Relaxed structures: Si7Ge6Sn

In Si7Ge6Sn, one Si atom in 21 (site 6 of 7) was replaced by B, Al or P. All runs used one cell of 42 atoms, in which the atoms and the lattice relaxed.

B substituting for Si (site 6 of 7) in Si7Ge6Sn (Cm), 1 in 21, relaxed in PBE:
42
Lattice="-5.9648 3.444 0.0011 -5.9648 -3.444 -0.0011 0.0001 -2.2886 22.813" pbc="T T T"
Si -7.953 -2.335 0.784
Si -3.944 -2.277 0.785
Si -5.998 1.167 0.786
Ge -9.941 -1.149 1.514
Ge -5.965 -1.149 1.514
Ge -1.988 -1.149 1.74
Si -9.941 -1.147 3.93
Si -5.965 -1.147 3.93
B -1.988 -1.146 3.887
Ge -6.163 -3.558 4.547
Ge -3.779 -0.114 4.548
Ge -7.953 0.229 4.549
Si -5.982 -3.449 6.97
Si -7.953 0.025 6.972
Si -3.959 -0.005 6.971
Sn -7.953 -2.282 8.064
Sn -3.987 -2.299 8.063
Sn -5.955 1.145 8.064
Ge -7.953 -2.283 10.731
Ge -3.985 -2.295 10.731
Ge -5.956 1.149 10.732
Ge -9.941 -1.143 11.607
Ge -5.965 -1.143 11.607
Ge -1.988 -1.144 11.586
Ge -9.94 -1.142 14.096
Ge -5.965 -1.142 14.096
Ge -1.988 -1.143 14.082
Si -5.966 -3.44 14.885
Si -7.953 0.007 14.892
Si -3.974 0.004 14.886
Si -5.966 -3.439 17.254
Si -7.953 0.006 17.264
Si -3.975 0.005 17.255
Si -7.953 -2.294 18.003
Si -3.98 -2.29 18.003
Si -5.961 1.154 18.004
Si -7.953 -2.297 20.371
Si -3.983 -2.286 20.371
Si -5.958 1.158 20.372
Ge -1.988 -1.156 21.171
Ge -9.929 -1.136 21.173
Ge -5.977 -1.136 21.173

Al substituting for Si (site 6 of 7) in Si7Ge6Sn (Cm), 1 in 21, relaxed in PBE:
42
Lattice="-6.017 3.4747 0.0013 -6.0168 -3.4744 -0.0005 -0.0014 -2.3105 22.988" pbc="T T T"
Si -8.022 -2.321 0.701
Si -4.007 -2.314 0.7
Si -6.021 1.16 0.701
Ge -10.028 -1.159 1.507
Ge -6.016 -1.159 1.507
Ge -2.005 -1.159 1.458
Al -2.006 -1.157 3.941
Si -10.029 -1.157 3.958
Si -6.017 -1.157 3.957
Ge -5.977 -3.451 4.717
Ge -8.022 -0.046 4.717
Ge -4.051 0.023 4.718
Si -5.996 -3.458 7.124
Si -8.024 -0.022 7.124
Si -4.035 0.016 7.125
Sn -8.023 -2.332 8.192
Sn -3.995 -2.304 8.192
Sn -6.034 1.171 8.194
Ge -8.024 -2.319 10.862
Ge -4.006 -2.309 10.862
Ge -6.025 1.165 10.864
Ge -10.03 -1.155 11.713
Ge -6.017 -1.155 11.713
Ge -2.007 -1.154 11.731
Ge -10.03 -1.154 14.208
Ge -6.017 -1.154 14.208
Ge -2.007 -1.153 14.219
Si -6.016 -3.47 14.999
Si -8.023 0.003 14.995
Si -4.014 0.005 15
Si -6.017 -3.47 17.37
Si -8.024 0.004 17.363
Si -4.013 0.005 17.371
Si -8.023 -2.309 18.103
Si -4.009 -2.314 18.103
Si -6.021 1.161 18.104
Si -8.024 -2.306 20.472
Si -4.007 -2.315 20.472
Si -6.024 1.16 20.473
Ge -10.039 -1.159 21.261
Ge -6.008 -1.159 21.261
Ge -2.007 -1.143 21.261

P substituting for Si (site 6 of 7) in Si7Ge6Sn (Cm), 1 in 21, relaxed in PBE:
42
Lattice="-6.0283 3.4874 -0.0018 -6.0224 -3.4773 -0.0002 0.0058 -2.327 22.8515" pbc="T T T"
Si -8.033 -2.307 0.714
Si -4.02 -2.321 0.716
Si -6.022 1.163 0.715
Ge -10.041 -1.151 1.471
Ge -6.022 -1.155 1.471
Ge -2.006 -1.157 1.488
Si -10.046 -1.155 3.877
Si -6.019 -1.158 3.878
P -2.006 -1.161 3.916
Ge -6.002 -3.47 4.692
Ge -8.032 -0.017 4.689
Ge -4.034 0.012 4.692
Si -6.034 -3.487 7.104
Si -8.033 0.018 7.102
Si -4.003 -0.007 7.103
Sn -8.029 -2.307 8.115
Sn -4.02 -2.325 8.116
Sn -6.016 1.159 8.115
Ge -8.032 -2.317 10.792
Ge -4.019 -2.325 10.792
Ge -6.022 1.159 10.791
Ge -10.039 -1.156 11.639
Ge -6.023 -1.159 11.64
Ge -2.006 -1.164 11.63
Ge -10.04 -1.157 14.132
Ge -6.024 -1.161 14.132
Ge -2.007 -1.165 14.128
Si -6.022 -3.481 14.908
Si -8.032 0.003 14.911
Si -4.014 -0.001 14.908
Si -6.021 -3.482 17.274
Si -8.032 0.002 17.279
Si -4.015 -0.002 17.274
Si -8.027 -2.32 17.998
Si -4.013 -2.32 17.998
Si -6.019 1.164 17.997
Si -8.028 -2.32 20.363
Si -4.015 -2.319 20.363
Si -6.019 1.165 20.362
Ge -6.027 -1.152 21.14
Ge -2.002 -1.17 21.139
Ge -10.028 -1.148 21.139
